Relaxed structures: Al4C2Si

In Al4C2Si, every Si atom was replaced by Ge or Sn. Each began in the structure of Al4C2Si, and the atoms and the lattice relaxed within its symmetry.

Al4C2Si (R3m), unstable to distortion according to a learned potential, relaxed in LDA (VASP):
{"group": "R3m", "cell": {"a": 3.206, "c": 31.928}, "sites": [["Al", "3a", 0, 0, 0.1133], ["Al", "3a", 0, 0, 0.3137], ["Al", "3a", 0, 0, 0.7099], ["Al", "3a", 0, 0, 0.8431], ["C", "3a", 0, 0, 0.0127], ["C", "3a", 0, 0, 0.7709], ["Si", "3a", 0, 0, 0.2364]]}

Al4C2Ge (R3m), unstable to distortion according to a learned potential, relaxed in LDA (VASP):
{"group": "R3m", "cell": {"a": 3.188, "c": 33.611}, "sites": [["Al", "3a", 0, 0, 0.1624], ["Al", "3a", 0, 0, 0.2897], ["Al", "3a", 0, 0, 0.6829], ["Al", "3a", 0, 0, 0.8894], ["C", "3a", 0, 0, 0.2319], ["C", "3a", 0, 0, 0.9853], ["Ge", "3a", 0, 0, 0.7583]]}

Al4C2Sn (R3m), unstable to distortion according to a learned potential, relaxed in LDA (VASP):
{"group": "R3m", "cell": {"a": 3.224, "c": 35.052}, "sites": [["Al", "3a", 0, 0, 0.1682], ["Al", "3a", 0, 0, 0.2886], ["Al", "3a", 0, 0, 0.6791], ["Al", "3a", 0, 0, 0.892], ["C", "3a", 0, 0, 0.2328], ["C", "3a", 0, 0, 0.9823], ["Sn", "3a", 0, 0, 0.7569]]}
